Relaxed structures: V3MoO6

A uniaxial stress strained V3MoO6 along [0001]. Positive strain is tensile. The atoms and the rest of the lattice relaxed, so that the only stress is the imposed one.

V3MoO6 (R3), spin-polarized, relaxed in PBE (VASP) (doubtful):
{"group": "R3", "cell": {"a": 4.855, "c": 14.85}, "sites": [["Mo", "3a", 0, 0, 0.1608], ["O", "9b", 0.0035, 0.6693, 0.2527], ["O", "9b", 0.0165, 0.3418, 0.4139], ["V", "3a", 0, 0, 0.3384], ["V", "3a", 0, 0, 0.6601], ["V", "3a", 0, 0, 0.8407]]}

V3MoO6 (R3), -1.2% uniaxial strain along [0001], spin-polarized, relaxed in PBE (VASP) (doubtful):
{"group": "R3", "cell": {"a": 4.883, "c": 14.671}, "sites": [["Mo", "3a", 0, 0, 0.1605], ["O", "9b", 0.0033, 0.6686, 0.2526], ["O", "9b", 0.0172, 0.3421, 0.4141], ["V", "3a", 0, 0, 0.3385], ["V", "3a", 0, 0, 0.6597], ["V", "3a", 0, 0, 0.8411]]}

V3MoO6 (R3), +1.2% uniaxial strain along [0001], spin-polarized, relaxed in PBE (VASP) (doubtful):
{"group": "R3", "cell": {"a": 4.829, "c": 15.027}, "sites": [["Mo", "3a", 0, 0, 0.161], ["O", "9b", 0.0035, 0.67, 0.2528], ["O", "9b", 0.0161, 0.3416, 0.4138], ["V", "3a", 0, 0, 0.3382], ["V", "3a", 0, 0, 0.6605], ["V", "3a", 0, 0, 0.8404]]}

V3MoO6 (R3), +2.4% uniaxial strain along [0001], spin-polarized, relaxed in PBE (VASP) (doubtful):
{"group": "R3", "cell": {"a": 4.804, "c": 15.206}, "sites": [["Mo", "3a", 0, 0, 0.8388], ["O", "9b", 0.004, 0.6703, 0.4138], ["O", "9b", 0.0075, 0.3252, 0.253], ["V", "3a", 0, 0, 0.1599], ["V", "3a", 0, 0, 0.3392], ["V", "3a", 0, 0, 0.662]]}

V3MoO6 (R3), +2.4% uniaxial strain along [0001], other dimensions held, spin-polarized, relaxed in PBE (VASP) (doubtful):
{"group": "R3", "cell": {"a": 4.855, "c": 15.206}, "sites": [["Mo", "3a", 0, 0, 0.1609], ["O", "9b", 0.0018, 0.6626, 0.9195], ["O", "9b", 0.017, 0.3431, 0.4137], ["V", "3a", 0, 0, 0.3385], ["V", "3a", 0, 0, 0.6603], ["V", "3a", 0, 0, 0.8405]]}
